Relaxed structures: WNbMo4

In WNbMo4, every W atom was replaced by Al, V or Zr. Each began in the structure of WNbMo4, and the atoms and the lattice relaxed within its symmetry.

WNbMo4 (P-3m1), relaxed in r2SCAN+rVV10 (our DFT code):
{"group": "P-3m1", "cell": {"a": 4.482, "c": 5.486}, "sites": [["Mo", "2d", "1/3", "2/3", 0.167], ["Mo", "2d", "1/3", "2/3", 0.6703], ["Nb", "1b", 0, 0, 0.5], ["W", "1a", 0, 0, 0]]}

WNbMo4 (P-3m1), relaxed in OFR2 (VASP):
{"group": "P-3m1", "cell": {"a": 4.475, "c": 5.477}, "sites": [["Mo", "2d", "1/3", "2/3", 0.1672], ["Mo", "2d", "1/3", "2/3", 0.67], ["Nb", "1b", 0, 0, 0.5], ["W", "1a", 0, 0, 0]]}

WNbMo4 (P-3m1), relaxed in HSEsol (our DFT code):
{"group": "P-3m1", "cell": {"a": 4.421, "c": 5.513}, "sites": [["Mo", "2d", "1/3", "2/3", 0.1675], ["Mo", "2d", "1/3", "2/3", 0.6709], ["Nb", "1b", 0, 0, 0.5], ["W", "1a", 0, 0, 0]]}

AlNbMo4 (P-3m1), relaxed in PBEsol (our DFT code):
{"group": "P-3m1", "cell": {"a": 4.455, "c": 5.428}, "sites": [["Al", "1a", 0, 0, 0], ["Mo", "2d", "1/3", "2/3", 0.1844], ["Mo", "2d", "1/3", "2/3", 0.6787], ["Nb", "1b", 0, 0, 0.5]]}

AlNbMo4 (P-3m1), relaxed in r2SCAN+rVV10 (our DFT code):
{"group": "P-3m1", "cell": {"a": 4.473, "c": 5.459}, "sites": [["Al", "1a", 0, 0, 0], ["Mo", "2d", "1/3", "2/3", 0.1851], ["Mo", "2d", "1/3", "2/3", 0.6798], ["Nb", "1b", 0, 0, 0.5]]}

AlNbMo4 (P-3m1), relaxed in OFR2 (VASP):
{"group": "P-3m1", "cell": {"a": 4.465, "c": 5.445}, "sites": [["Al", "1a", 0, 0, 0], ["Mo", "2d", "1/3", "2/3", 0.1847], ["Mo", "2d", "1/3", "2/3", 0.6795], ["Nb", "1b", 0, 0, 0.5]]}

AlNbMo4 (P-3m1), relaxed in HSE06 (our DFT code):
{"group": "P-3m1", "cell": {"a": 4.464, "c": 5.454}, "sites": [["Al", "1a", 0, 0, 0], ["Mo", "2d", "1/3", "2/3", 0.1896], ["Mo", "2d", "1/3", "2/3", 0.6795], ["Nb", "1b", 0, 0, 0.5]]}

AlNbMo4 (P-3m1), relaxed in HSEsol (our DFT code):
{"group": "P-3m1", "cell": {"a": 4.438, "c": 5.417}, "sites": [["Al", "1a", 0, 0, 0], ["Mo", "2d", "1/3", "2/3", 0.1891], ["Mo", "2d", "1/3", "2/3", 0.6792], ["Nb", "1b", 0, 0, 0.5]]}

VNbMo4 (P-3m1), relaxed in PBEsol (our DFT code):
{"group": "P-3m1", "cell": {"a": 4.409, "c": 5.43}, "sites": [["Mo", "2d", "1/3", "2/3", 0.1643], ["Mo", "2d", "1/3", "2/3", 0.673], ["Nb", "1b", 0, 0, 0.5], ["V", "1a", 0, 0, 0]]}

VNbMo4 (P-3m1), relaxed in r2SCAN+rVV10 (our DFT code):
{"group": "P-3m1", "cell": {"a": 4.427, "c": 5.461}, "sites": [["Mo", "2d", "1/3", "2/3", 0.1646], ["Mo", "2d", "1/3", "2/3", 0.6736], ["Nb", "1b", 0, 0, 0.5], ["V", "1a", 0, 0, 0]]}

VNbMo4 (P-3m1), relaxed in OFR2 (VASP):
{"group": "P-3m1", "cell": {"a": 4.421, "c": 5.449}, "sites": [["Mo", "2d", "1/3", "2/3", 0.1646], ["Mo", "2d", "1/3", "2/3", 0.6734], ["Nb", "1b", 0, 0, 0.5], ["V", "1a", 0, 0, 0]]}

VNbMo4 (P-3m1), relaxed in HSE06 (our DFT code):
{"group": "P-3m1", "cell": {"a": 4.416, "c": 5.443}, "sites": [["Mo", "2d", "1/3", "2/3", 0.1635], ["Mo", "2d", "1/3", "2/3", 0.6742], ["Nb", "1b", 0, 0, 0.5], ["V", "1a", 0, 0, 0]]}

VNbMo4 (P-3m1), relaxed in HSEsol (our DFT code):
{"group": "P-3m1", "cell": {"a": 4.388, "c": 5.408}, "sites": [["Mo", "2d", "1/3", "2/3", 0.1634], ["Mo", "2d", "1/3", "2/3", 0.674], ["Nb", "1b", 0, 0, 0.5], ["V", "1a", 0, 0, 0]]}

ZrNbMo4 (P-3m1), relaxed in PBEsol (our DFT code):
{"group": "P-3m1", "cell": {"a": 4.492, "c": 5.627}, "sites": [["Mo", "2d", "1/3", "2/3", 0.1751], ["Mo", "2d", "1/3", "2/3", 0.6665], ["Nb", "1b", 0, 0, 0.5], ["Zr", "1a", 0, 0, 0]]}

ZrNbMo4 (P-3m1), relaxed in r2SCAN+rVV10 (our DFT code):
{"group": "P-3m1", "cell": {"a": 4.499, "c": 5.706}, "sites": [["Mo", "2d", "1/3", "2/3", 0.1765], ["Mo", "2d", "1/3", "2/3", 0.6672], ["Nb", "1b", 0, 0, 0.5], ["Zr", "1a", 0, 0, 0]]}

ZrNbMo4 (P-3m1), relaxed in OFR2 (VASP):
{"group": "P-3m1", "cell": {"a": 4.5, "c": 5.665}, "sites": [["Mo", "2d", "1/3", "2/3", 0.1763], ["Mo", "2d", "1/3", "2/3", 0.667], ["Nb", "1b", 0, 0, 0.5], ["Zr", "1a", 0, 0, 0]]}

ZrNbMo4 (P-3m1), relaxed in HSE06 (our DFT code):
{"group": "P-3m1", "cell": {"a": 4.46, "c": 5.784}, "sites": [["Mo", "2d", "1/3", "2/3", 0.1786], ["Mo", "2d", "1/3", "2/3", 0.667], ["Nb", "1b", 0, 0, 0.5], ["Zr", "1a", 0, 0, 0]]}

ZrNbMo4 (P-3m1), relaxed in HSEsol (our DFT code):
{"group": "P-3m1", "cell": {"a": 4.44, "c": 5.715}, "sites": [["Mo", "2d", "1/3", "2/3", 0.1776], ["Mo", "2d", "1/3", "2/3", 0.6667], ["Nb", "1b", 0, 0, 0.5], ["Zr", "1a", 0, 0, 0]]}

ZrNbMo4 (P-3m1), held on the lattice of WNbMo4, relaxed in r2SCAN (our DFT code):
{"group": "P-3m1", "cell": {"a": 4.492, "c": 5.499}, "sites": [["Mo", "2d", "1/3", "2/3", 0.1742], ["Mo", "2d", "1/3", "2/3", 0.6673], ["Nb", "1b", 0, 0, 0.5], ["Zr", "1a", 0, 0, 0]]}

ZrNbMo4 (P-3m1), held on the lattice of WNbMo4, relaxed in PBEsol (our DFT code):
{"group": "P-3m1", "cell": {"a": 4.463, "c": 5.465}, "sites": [["Mo", "2d", "1/3", "2/3", 0.173], ["Mo", "2d", "1/3", "2/3", 0.6666], ["Nb", "1b", 0, 0, 0.5], ["Zr", "1a", 0, 0, 0]]}

ZrNbMo4 (P-3m1), held on the lattice of WNbMo4, relaxed in r2SCAN+rVV10 (our DFT code):
{"group": "P-3m1", "cell": {"a": 4.482, "c": 5.485}, "sites": [["Mo", "2d", "1/3", "2/3", 0.1739], ["Mo", "2d", "1/3", "2/3", 0.6672], ["Nb", "1b", 0, 0, 0.5], ["Zr", "1a", 0, 0, 0]]}

ZrNbMo4 (P-3m1), held on the lattice of WNbMo4, relaxed in OFR2 (VASP):
{"group": "P-3m1", "cell": {"a": 4.475, "c": 5.477}, "sites": [["Mo", "2d", "1/3", "2/3", 0.1739], ["Mo", "2d", "1/3", "2/3", 0.6671], ["Nb", "1b", 0, 0, 0.5], ["Zr", "1a", 0, 0, 0]]}

ZrNbMo4 (P-3m1), held on the lattice of WNbMo4, relaxed in HSE06 (our DFT code):
{"group": "P-3m1", "cell": {"a": 4.449, "c": 5.542}, "sites": [["Mo", "2d", "1/3", "2/3", 0.1753], ["Mo", "2d", "1/3", "2/3", 0.6672], ["Nb", "1b", 0, 0, 0.5], ["Zr", "1a", 0, 0, 0]]}

ZrNbMo4 (P-3m1), held on the lattice of WNbMo4, relaxed in HSEsol (our DFT code):
{"group": "P-3m1", "cell": {"a": 4.421, "c": 5.513}, "sites": [["Mo", "2d", "1/3", "2/3", 0.1746], ["Mo", "2d", "1/3", "2/3", 0.6669], ["Nb", "1b", 0, 0, 0.5], ["Zr", "1a", 0, 0, 0]]}
